Crystal record: ZrAuGe2 (P4/nmm)

The starting structure is a calculated one from the Alexandria database (agm005792602).

Method
We optimised the atoms and lattice with plane-wave PBEsol in our DFT code, keeping the symmetry. We then ran the hybrid HSE06 (our DFT code) on the result. For comparison we relaxed it with the machine-learned potential PET-OMAD-S.

Computing times, on virtual CPUs of a shared AMD EPYC server
Method | k-points | One run
PBEsol (our DFT code) | 9×9×4 | 46 s on 1 CPU
r2SCAN (GPAW) | 9×9×4 | not given
HSE06 (our DFT code) | 9×9×4 | 45 s on 8 CPUs
PET-OMAD-S | n/a | under 1 s on 1 CPU
One run is the wall time to compute the 8-atom cell from scratch, at fixed geometry with those k-points, plus any analysis of its bands, orbitals and charges, which differs between methods.

HSE06 tends to make a metal's bands too wide and its moments too large, so a GGA is often nearer to measurement. The density of states is a broadened average over interpolated bands, and can be 20% or more from the value at the Fermi level itself.

Structure
The crystal is tetragonal (P4/nmm). Its primitive cell in POSCAR format:
ZrAuGe2
1.0
3.8967 0 0
0 3.8967 0
0 0 9.3043
Ge Zr Au
4 2 2
Direct
0 0 0.5
0.5 0.5 0.5
0.5 0 0.7917
0 0.5 0.2083
0.5 0 0.2698
0 0.5 0.7302
0 0 0
0.5 0.5 0

Properties
Formation energy (eV/atom): PBEsol gives −0.514, PET-OMAD-S gives −0.524
Volume per atom (Å³): PBEsol gives 17.66, PET-OMAD-S gives 17.61
Bulk modulus (GPa): PBEsol gives 130, PET-OMAD-S gives 123
Density of states at E_F (states/eV per atom): PBEsol gives 0.42, HSE06 gives 0.33
Shear modulus (GPa): PBEsol gives 59, PET-OMAD-S gives 54
Debye temperature from elasticity (K): PBEsol gives 308, PET-OMAD-S gives 294
Highest phonon at Γ (cm⁻¹): PBEsol gives 219, PET-OMAD-S gives 218

It has no band gap in PBEsol. It has none in HSE06 either.

Stability
At 0 K, PBEsol finds no imaginary vibration at the zone centre.